Pd20Zn3Cd (I4/mmm)

Pd20Zn3Cd was built from Pd5Ag (P4/mmm) by replacing Ag by Zn, then replacing 25% of the Zn by Cd in an ordered pattern.

Structure relaxed by r2SCAN in the program VASP. Relaxed separately: PBEsol (VASP) and the machine-learned potential MACE-MPA-0.

Computing times, on virtual CPUs of a shared AMD EPYC server
Method | k-points | One run
r2SCAN (VASP) | 6×6×6 | 5.8 min on 16 CPUs
PBEsol (VASP) | 6×6×6 | 4.3 min on 8 CPUs
MACE-MPA-0 | n/a | under 1 s on 1 CPU
One run is the wall time to compute the 24-atom cell from scratch, at fixed geometry with those k-points, plus any analysis of its bands, orbitals and charges, which differs between methods.

The density of states is a broadened average over interpolated bands, and can be 20% or more from the value at the Fermi level itself. The k-mesh alone can make changes of about 3% in the density of states, so its trend here is hardly resolved.

{"space_group": "I4/mmm (No. 139)", "abc_angstrom": [5.627, 5.627, 22.623], "angles": [90, 90, 90], "sites": [["Pd", "8f", 0.25, 0.25, 0.25], ["Pd", "16m", 0.245, 0.245, 0.0786], ["Pd", "4e", 0, 0, 0.3356], ["Pd", "8g", 0, 0.5, 0.1652], ["Pd", "4e", 0, 0, 0.1661], ["Cd", "2b", 0, 0, 0.5], ["Zn", "4c", 0, 0.5, 0], ["Zn", "2a", 0, 0, 0]]}

At 0 K, MACE-MPA-0 finds no imaginary vibration at the zone centre. Its r2SCAN energy of mixing from Pd5Zn and Pd5Cd in the P4/mmm structure is +13 meV/atom.

Formation energy (eV/atom): r2SCAN gives −0.185, PBEsol gives −0.170, MACE-MPA-0 gives −0.187
Volume per atom (Å³): r2SCAN gives 14.92, PBEsol gives 14.51, MACE-MPA-0 gives 15.40
Bulk modulus (GPa): MACE-MPA-0 gives 144
Density of states within 0.4 eV of E_F (states/eV per atom): r2SCAN gives 1.16, PBEsol gives 1.20

It has no band gap in r2SCAN, and the states at the Fermi level are mainly Pd d.